Relaxed structures: HfZr2TiO8

A uniaxial stress strained HfZr2TiO8 along [100]. Positive strain is tensile. Indices refer to the conventional cell of the ordered crystal (C222). On the tetragonal axes of the simpler crystal in which Ti and Hf aren't told apart, [100] is of the type <110>. The atoms and the rest of the lattice relaxed, so that the only stress is the imposed one.

HfZr2TiO8 (C222), -1% uniaxial strain along [100], relaxed in r2SCAN (VASP):
{"group": "C222", "cell": {"a": 5.519, "b": 10.449, "c": 5.609}, "sites": [["Hf", "2b", 0, 0.5, 0], ["O", "4g", 0, 0.3011, 0], ["O", "4h", 0, 0.1936, 0.5], ["O", "8l", 0.2443, 0.0416, 0.7422], ["Ti", "2d", 0, 0, 0.5], ["Zr", "4k", 0.25, 0.25, 0.7455]]}

HfZr2TiO8 (C222), -1% uniaxial strain along [100], relaxed in PBEsol (Quantum ESPRESSO):
{"group": "C222", "cell": {"a": 5.504, "b": 10.423, "c": 5.595}, "sites": [["Hf", "2b", 0, 0.5, 0], ["O", "4g", 0, 0.3002, 0], ["O", "4h", 0, 0.1939, 0.5], ["O", "8l", 0.2435, 0.0422, 0.7413], ["Ti", "2d", 0, 0, 0.5], ["Zr", "4k", 0.25, 0.25, 0.7451]]}

HfZr2TiO8 (C222), -2% uniaxial strain along [100], relaxed in r2SCAN (VASP):
{"group": "C222", "cell": {"a": 5.463, "b": 10.482, "c": 5.638}, "sites": [["Hf", "2b", 0, 0.5, 0], ["O", "4g", 0, 0.3016, 0], ["O", "4h", 0, 0.1933, 0.5], ["O", "8l", 0.2443, 0.042, 0.7421], ["Ti", "2d", 0, 0, 0.5], ["Zr", "4k", 0.25, 0.25, 0.7455]]}

HfZr2TiO8 (C222), -2% uniaxial strain along [100], relaxed in PBEsol (Quantum ESPRESSO):
{"group": "C222", "cell": {"a": 5.448, "b": 10.457, "c": 5.625}, "sites": [["Hf", "2b", 0, 0.5, 0], ["O", "4g", 0, 0.3008, 0], ["O", "4h", 0, 0.1935, 0.5], ["O", "8l", 0.2436, 0.0426, 0.7411], ["Ti", "2d", 0, 0, 0.5], ["Zr", "4k", 0.25, 0.25, 0.7451]]}

HfZr2TiO8 (C222), -3% uniaxial strain along [100], relaxed in r2SCAN (VASP):
{"group": "C222", "cell": {"a": 5.407, "b": 10.516, "c": 5.667}, "sites": [["Hf", "2b", 0, 0.5, 0], ["O", "4g", 0, 0.3021, 0], ["O", "4h", 0, 0.193, 0.5], ["O", "8l", 0.2444, 0.0425, 0.7419], ["Ti", "2d", 0, 0, 0.5], ["Zr", "4k", 0.25, 0.25, 0.7456]]}

HfZr2TiO8 (C222), -3% uniaxial strain along [100], relaxed in PBEsol (Quantum ESPRESSO):
{"group": "C222", "cell": {"a": 5.393, "b": 10.493, "c": 5.653}, "sites": [["Hf", "2b", 0, 0.5, 0], ["O", "4g", 0, 0.3013, 0], ["O", "4h", 0, 0.1932, 0.5], ["O", "8l", 0.2438, 0.043, 0.7409], ["Ti", "2d", 0, 0, 0.5], ["Zr", "4k", 0.25, 0.25, 0.7451]]}

HfZr2TiO8 (C222), -3% uniaxial strain along [100], other dimensions held, relaxed in r2SCAN (VASP):
{"group": "C222", "cell": {"a": 5.407, "b": 10.417, "c": 5.58}, "sites": [["Hf", "2b", 0, 0.5, 0], ["O", "4g", 0, 0.3012, 0], ["O", "4h", 0, 0.1933, 0.5], ["O", "8l", 0.2443, 0.0416, 0.7419], ["Ti", "2d", 0, 0, 0.5], ["Zr", "4k", 0.25, 0.25, 0.7455]]}

HfZr2TiO8 (C222), -3% uniaxial strain along [100], other dimensions held, relaxed in PBEsol (Quantum ESPRESSO):
{"group": "C222", "cell": {"a": 5.393, "b": 10.39, "c": 5.566}, "sites": [["Hf", "2b", 0, 0.5, 0], ["O", "4g", 0, 0.3004, 0], ["O", "4h", 0, 0.1935, 0.5], ["O", "8l", 0.2436, 0.0421, 0.741], ["Ti", "2d", 0, 0, 0.5], ["Zr", "4k", 0.25, 0.25, 0.7451]]}
